Computed properties of InGa2Al2Sb5 (I-4m2)

InGa2Al2Sb5 was built from InGa2Al2As5 (I-4m2; itself made from AlAs by substitution) by replacing As by Sb.

The geometry is from r2SCAN (our DFT code, 500 eV cutoff) under symmetry constraints. Single-point runs followed with the hybrid HSE06 (VASP).

Computing times, on virtual CPUs of a shared AMD EPYC server
Method | k-points | One run
r2SCAN (our DFT code) | 5×5×5 | 94 s on 1 CPU
MS-B86bl (VASP) | 5×5×5 | not given
HSE06 (VASP) | 3×3×3 | not given
HSE12s (VASP) | 3×3×3 | not given
One run is the wall time to compute the 10-atom cell from scratch, at fixed geometry with those k-points, plus any analysis of its bands, orbitals and charges, which differs between methods.

Spin-orbit coupling is left out of the properties listed below, though the crystal holds Sb. For the thermal conductivity, force constants were fitted to randomly displaced supercells, with k-meshes of their own, for the phonons' Boltzmann equation with three-phonon, four-phonon and isotope scattering. The crystal is perfect, ordered and at its 0 K volume, and conduction and scattering by electrons are left out. With r2SCAN or PBEsol, half of about 90 measured crystals came within a fifth and nine in ten within a factor of 2, not counting the softest and most anharmonic, for which no value is given. A random alloy can conduct several times less than an ordered one, and tens of times less if its masses differ widely. A learned potential lacks long-range dipole forces, and is typically 10 to 25% from DFT.

data_InGa2Al2Sb5
_symmetry_space_group_name_H-M 'I-4m2'
_symmetry_Int_Tables_number 119
_cell_length_a 4.415
_cell_length_b 4.415
_cell_length_c 31.109
_cell_angle_alpha 90
_cell_angle_beta 90
_cell_angle_gamma 90
loop_
_atom_site_label
_atom_site_fract_x
_atom_site_fract_y
_atom_site_fract_z
Al1 0 0 0.299
Ga1 0 0 0.1035
Sb1 0 0.5 0.1521
Sb2 0.5 0 0.25
Sb3 0.5 0 0.0554
In1 0 0 0.5

Band gap (eV): r2SCAN gives 0.65, HSE06 gives 0.98
Formation energy (eV/atom): r2SCAN gives −0.231
Volume per atom (Å³): r2SCAN gives 30.32
Mean lattice thermal conductivity at 300 K (W/(m K)): r2SCAN gives 16.3

In r2SCAN the gap is direct; the valence edge is mainly Sb p; the conduction edge is mainly Ga s and Sb s. PBEsol+D3(BJ) in the program VASP disagrees on the formation energy, giving −0.015 eV/atom. Local-orbital BLYP+D3(BJ) in the program SIESTA disagrees on the band gap, giving 0.25 eV. mBJ in the program VASP has no result, as it failed a test of convergence.

At 0 K, r2SCAN finds no imaginary vibration at the zone centre.